Relaxed structures: CdSiAs2

Hydrostatic pressure was applied to CdSiAs2. The atoms and the lattice relaxed at each pressure.

CdSiAs2 (P3m1), at 1 GPa, relaxed in LDA (Quantum ESPRESSO):
{"group": "P3m1", "cell": {"a": 3.988, "c": 6.768}, "sites": [["As", "1a", 0, 0, 0.8544], ["As", "1c", "2/3", "1/3", 0.3851], ["Cd", "1c", "2/3", "1/3", 0.0018], ["Si", "1a", 0, 0, 0.5187]]}

CdSiAs2 (P3m1), at 2 GPa, relaxed in LDA (Quantum ESPRESSO):
{"group": "P3m1", "cell": {"a": 3.964, "c": 6.748}, "sites": [["As", "1a", 0, 0, 0.8537], ["As", "1c", "2/3", "1/3", 0.385], ["Cd", "1c", "2/3", "1/3", 0.0031], ["Si", "1a", 0, 0, 0.5182]]}

CdSiAs2 (P3m1), at 3 GPa, relaxed in LDA (Quantum ESPRESSO):
{"group": "P3m1", "cell": {"a": 3.942, "c": 6.731}, "sites": [["As", "1a", 0, 0, 0.8531], ["As", "1c", "2/3", "1/3", 0.3849], ["Cd", "1c", "2/3", "1/3", 0.0042], ["Si", "1a", 0, 0, 0.5178]]}
